Computed properties of Sn5GeSi2C2 (Cm)

This crystal was built from Sn5GeSi4 (Imm2; itself made from Si by substitution) by replacing 50% of the Si by C in an ordered pattern.

We optimised the atoms and lattice with plane-wave r2SCAN in our DFT code, keeping the symmetry. For comparison we relaxed it with the hybrid HSE06 (our DFT code), the machine-learned potential PET-MAD-S 1.6 and the hybrid HISS (our DFT code).

Computing times, on virtual CPUs of a shared AMD EPYC server
Method | k-points | One run
r2SCAN (our DFT code) | 7×7×7 | 3.3 min on 1 CPU
LAK (VASP) | 7×7×7 | not given
TASK (VASP) | 7×7×7 | not given
HISS (our DFT code) | 7×7×7 | 99 s on 12 CPUs
HSE06 (our DFT code) | 7×7×7 | 1.7 min on 12 CPUs
PET-MAD-S 1.6 | n/a | under 1 s on 1 CPU
One run is the wall time to compute the 10-atom cell from scratch, at fixed geometry with those k-points, plus any analysis of its bands, orbitals and charges, which differs between methods.

The formation energy's elemental references include diamond-cubic C. HSE06 tends to make a metal's bands too wide and its moments too large, so a GGA is often nearer to measurement. HISS tends to make a metal's bands too wide and its moments too large, so a GGA is often nearer to measurement. HISS is a doubly range-separated hybrid on PBE, with exact exchange only at middle range. The density of states is a broadened average over interpolated bands, and can be 20% or more from the value at the Fermi level itself.

The crystal is monoclinic (Cm). Its primitive cell in fractional coordinates:
a, b, c = 3.973, 5.707, 10.496 Å; α, β, γ = 73.88°, 100.91°, 90°
Si 0.7035 0.5528 0.407
Si 0.9052 0.356 0.8104
C 0.2906 0.9659 0.5812
C 0.1036 0.1508 0.2072
Ge 0.017 0.4188 0.0341
Sn 0.1969 0.278 0.3937
Sn 0.8024 0.7493 0.6048
Sn 0.3794 0.1092 0.7587
Sn 0.4983 0.7252 0.9966
Sn 0.6032 0.9439 0.2063

At 0 K, r2SCAN finds no imaginary vibration at the zone centre. In r2SCAN it is unstable against its elements.

Method | Formation energy (eV/atom) | Volume per atom (Å³) | Bulk modulus (GPa) | Density of states within 0.4 eV of E_F (states/eV per atom)
r2SCAN | 0.504 | 22.41 | n/a | 0.07
HSE06 | 0.545 | 22.20 | n/a | 0.05
PET-MAD-S 1.6 | 0.509 | 22.29 | 76 | n/a
HISS | n/a | 21.80 | n/a | 0.03

It has no band gap in r2SCAN. It has none in HISS or HSE06 either.